Tetragonal LuGaH4F2 from first principles

This crystal was built from LuAlF6 (R-3) by replacing 66.7% of the F by H in an ordered pattern, then replacing Al by Ga.

We optimised the atoms and lattice with plane-wave HSE06 in VASP, keeping the symmetry. We then ran r2SCAN+rVV10 (VASP) on the result. For comparison we relaxed it with r2SCAN (VASP) and the machine-learned potential SevenNet-l3i5.

Computing times, on virtual CPUs of a shared AMD EPYC server
Method | k-points | One run
HSE06 (VASP) | 3×3×3 | 4.1 min on 6 CPUs
r2SCAN (VASP) | 6×6×6 | 3.8 min on 2 CPUs
r2SCAN+rVV10 (VASP) | 6×6×6 | 8.7 min on 2 CPUs
TASK (VASP) | 6×6×6 | 5.5 min on 1 CPU
HSE12s (VASP) | 3×3×3 | 3.7 min on 4 CPUs
SevenNet-l3i5 | n/a | under 1 s on 1 CPU
One run is the wall time to compute the 8-atom cell from scratch, at fixed geometry with those k-points, plus any analysis of its bands, orbitals and charges, which differs between methods. Semilocal runs correct the energies, forces and stresses of HSE06 (VASP) for a coarse k-mesh, and a single run's time leaves them out.

The HSE06 k-mesh is coarse, which can put its gap about 0.05 eV off.

The crystal is tetragonal (I4/mmm). Its primitive cell in POSCAR format:
LuGaH4F2
1.0
2.6587 1.535 4.3417
-2.9239 1.3819 4.5582
-0.2652 -3.2231 4.5582
H F Ga Lu
4 2 1 1
Direct
0.2764 0.2764 0.7236
0.7236 0.7236 0.2764
0.2764 0.7236 0.2764
0.7236 0.2764 0.7236
0.7472 0.2528 0.2528
0.2528 0.7472 0.7472
0.5 0.5 0.5
0 0 0

Lu has 2 F at 2.09 and 4 H at 2.08 Å; Ga has 2 F at 2.04 and 4 H at 1.68 Å.

Band gap (eV): HSE06 gives 3.27, r2SCAN gives 2.60, r2SCAN+rVV10 gives 2.52
Formation energy (eV/atom): HSE06 gives −1.195, r2SCAN gives −1.233, SevenNet-l3i5 gives −1.185
Volume per atom (Å³): HSE06 gives 14.61, r2SCAN gives 14.40, SevenNet-l3i5 gives 14.48
Harmonic-mean electron mass (m_e): HSE06 gives 0.364

In HSE06 the gap is indirect.

At 0 K, SevenNet-l3i5 finds it unstable, with imaginary vibration at the zone centre (down to 299i cm⁻¹).